Magnetic moments of Mg2MnPt5B2 (P4/mbm)

The starting structure is that of Mg2FeIr5B2 (P4/mbm), with Fe replaced by Mn, and Ir replaced by Pt.

Method
VASP relaxed the atoms and the lattice in PBE, with PBE PAW potentials (B, Mg, Mn_pv, Pt), a 520 eV cutoff, Gaussian smearing of 0.1 eV and 3×3×8 k-points along the computed cell's own vectors. The spins are collinear and spin–orbit coupling is left out, so no moment has an orbital part. An atom's moment is the part within a sphere round it, so the atoms' moments needn't add up to the cell's. In a test, such moments on V to Ni lay typically 0.2 to 0.4 μB from measured ordered moments. In a test, a search of spin orders like the one below ended with antiparallel spins for three in four known antiferromagnets, and with parallel ones for seven in eight ferromagnets.

Computing times, on virtual CPUs of a shared server
Method | k-points | Work | Runs | Total CPU time
PBE (VASP) | 3×3×8 | 1 cell of 20 atoms, relaxed | 3 | 41 min
A total includes any relaxation, mostly from another method's geometry, and further runs for band edges, spin states, other properties or references, whose cells and meshes can differ.

The PBE formation energy is against the pure elements, each relaxed by the same method, and has no fitted corrections. In a test on known compounds, such values lay typically 0.05 eV per atom from measured enthalpies, and over 0.18 in one case of ten. It doesn't show whether the crystal is stable against other compounds.

Structure
The crystal is tetragonal, P4/mbm (No. 127), with a = 9.310 Å, c = 3.217 Å. These and the sites are of the conventional cell, and the computed one has 20 atoms.

Element | Site | Position | Spin moment in PBE (μB)
B | 4g | 0.1266, 0.3734, 0 | 0.02
Mg | 4g | 0.3239, 0.1761, 0 | 0.00
Mn | 2a | 0, 0, 0 | 3.73
Pt | 2c | 0, 1/2, 1/2 | 0.04
Pt | 8j | 0.0724, 0.2157, 1/2 | 0.08

Results
Property | Method and value
Net spin moment of the 20-atom cell | PBE gives 8.60 μB
Formation energy | PBE gives −0.506 eV/atom
Volume | PBE gives 13.94 Å³ per atom

In PBE the state given has parallel spins, and no gap or one of under 0.1 eV. Its spins started with sizes of 4 μB on Mn. The crystal was first relaxed from a start with parallel spins, and one other pattern of signs was then tried at that geometry. The first state is the one given. The other had antiparallel spins that cancel, and lay 7 meV per atom of Mn above it. So small a difference leaves the true order open. The relaxation kept the symmetry of the atoms and their starting spins. Any distortions of under 0.02 Å were then averaged out.